MgMoN2 (R-3m)

MgMoN2 was derived from MgTiN2 (R-3m) by replacing Ti by Mo.

Our DFT code relaxed the cell in r2SCAN, with our DFT code's soft PAW datasets, plane waves to 500 eV, Gaussian smearing of 0.1 eV. A copy was also relaxed with the hybrid HSE06 (our DFT code) and PBEsol (our DFT code).

Computing times, on virtual CPUs of a shared AMD EPYC server
Method | k-points | One run
r2SCAN (our DFT code) | 14×14×14 | 45 s on 1 CPU
PBEsol (our DFT code) | 14×14×14 | 26 s on 1 CPU
r2SCAN+D3(BJ) (our DFT code) | 14×14×14 | 25 s on 1 CPU
mTASK (VASP) | 14×14×14 | not given
HSE06 (our DFT code) | 13×13×13 | 41 s on 6 CPUs
RPA@r2SCAN (VASP) | n/a | not given
PBEsol+DMFT (w2dynamics) | 20×20×20 | not given
One run is the wall time to compute the 4-atom cell from scratch, at fixed geometry with those k-points, plus any analysis of its bands, orbitals and charges, which differs between methods. The RPA's time for a cell covers about twenty starts of its program, on the primitive cell and several k-meshes, which count as one run. DMFT's k-points and times are for primitive cells, which can have fewer atoms, and one run covers its bands and all the iterations of its loop.

A machine-learned potential finds that this structure, once disturbed, distorts and gains at least 31 meV per atom. HSE06 tends to make a metal's bands too wide and its moments too large, so a GGA is often nearer to measurement. The density of states is a broadened average over interpolated bands, and can be 20% or more from the value at the Fermi level itself.

data_MgMoN2
_symmetry_space_group_name_H-M 'R-3m'
_symmetry_Int_Tables_number 166
_cell_length_a 2.959
_cell_length_b 2.959
_cell_length_c 15.574
_cell_angle_alpha 90
_cell_angle_beta 90
_cell_angle_gamma 120
loop_
_atom_site_label
_atom_site_fract_x
_atom_site_fract_y
_atom_site_fract_z
N1 0 0 0.2485
Mg1 0 0 0
Mo1 0 0 0.5

Property | r2SCAN | HSE06 | PBEsol
Formation energy (eV/atom) | −0.802 | −0.619 | −0.794
Volume per atom (Å³) | 9.84 | 9.69 | 9.72
Bulk modulus (GPa) | 245 | n/a | 244
Density of states at E_F (states/eV per atom) | 0.31 | 0.25 | 0.31
Shear modulus (GPa) | 154 | n/a | 153
Debye temperature from elasticity (K) | 763 | n/a | 762

It has no band gap in r2SCAN, and the states at the Fermi level are mainly Mo d and N p. It has none in HSE06 either. The machine-learned potential SevenNet-0 disagrees on the shear modulus, giving 92 GPa. Dynamical mean-field theory (PBEsol+DMFT in w2dynamics; U = 3.7 eV and J = 0.53 eV on Mo d; a static U of 6 eV on N p) describes the paramagnet at 600 K. Such results depend on U and J, and some true Mott insulators stay metals. The paramagnet is a Fermi liquid. It has a mass enhancement of 1.1 and no large unscreened d moment.

A sample of this composition has been made, with a cell that fits P63/mmc (Wang et al., 2012).

At 0 K, PBEsol finds no imaginary vibration at the zone centre. The RPA's numerical error is about 5 meV per atom in a crystal with a clear gap and 15 in one without, or at times three times that, so it doesn't resolve smaller differences. In RPA@r2SCAN (VASP), at the r2SCAN geometry, this crystal's formation energy from the elements is −0.701 eV/atom.